HfZrTiTe6 (P312)

This crystal was built from HfZrTiSe6 (P312; itself made from HfSe2 by substitution) by replacing Se by Te.

We optimised the atoms and lattice with plane-wave r2SCAN+D3(BJ) in our DFT code, keeping the symmetry. For comparison we relaxed it with the hybrid HSE06+D3(BJ) (our DFT code) and rVV10 (our DFT code).

Computing times, on virtual CPUs of a shared AMD EPYC server
Method | k-points | One run
r2SCAN+D3(BJ) (our DFT code) | 6×6×5 | 1.8 min on 1 CPU
r2SCAN+D3(BJ) (VASP) | 6×6×5 | not given
rVV10 (our DFT code) | 6×6×5 | 62 s on 1 CPU
OFR2 (VASP) | 6×6×5 | not given
r2SCAN (GPAW) | 6×6×5 | not given
HSE06+D3(BJ) (our DFT code) | 6×6×5 | 67 s on 8 CPUs
One run is the wall time to compute the 9-atom cell from scratch, at fixed geometry with those k-points, plus any analysis of its bands, orbitals and charges, which differs between methods.

HSE06+D3(BJ) (our DFT code): In tests on layered crystals, this functional made a layer's own lattice about 1% too small, and put the layers about 3% too close. HSE06+D3(BJ) tends to make a metal's bands too wide and its moments too large, so a GGA is often nearer to measurement. The density of states is a broadened average over interpolated bands, and can be 20% or more from the value at the Fermi level itself.

The crystal is trigonal (P312). Its primitive cell in JSON:
{"lattice_angstrom": [[6.7831, 0.0, 0.0], [-3.3915, 5.8743, 0.0], [0.0, 0.0, 6.6682]], "species": ["Ti", "Te", "Te", "Te", "Te", "Te", "Te", "Zr", "Hf"], "fractional": [[0.3333, 0.6667, 0.0], [0.3308, 0.3413, 0.7399], [0.0106, 0.3413, 0.2601], [0.0106, 0.6692, 0.7399], [0.6587, 0.6692, 0.2601], [0.6587, 0.9894, 0.7399], [0.3308, 0.9894, 0.2601], [0.6667, 0.3333, 0.0], [0.0, 0.0, 0.0]]}

Formation energy (eV/atom): r2SCAN+D3(BJ) gives −0.947, HSE06+D3(BJ) gives −0.945, rVV10 gives −0.741
Volume per atom (Å³): r2SCAN+D3(BJ) gives 29.52, HSE06+D3(BJ) gives 26.84, rVV10 gives 30.29
Bulk modulus (GPa): HSE06+D3(BJ) gives 38, rVV10 gives 31
Density of states at E_F (states/eV per atom): r2SCAN+D3(BJ) gives 0.32, HSE06+D3(BJ) gives 0.25, rVV10 gives 0.43
Shear modulus (GPa): HSE06+D3(BJ) gives 31, rVV10 gives 19

It has no band gap in r2SCAN+D3(BJ), and the states at the Fermi level are mainly Ti d and Te p. It has none in HSE06+D3(BJ) either.

At 0 K, r2SCAN+D3(BJ) finds no imaginary vibration at the zone centre.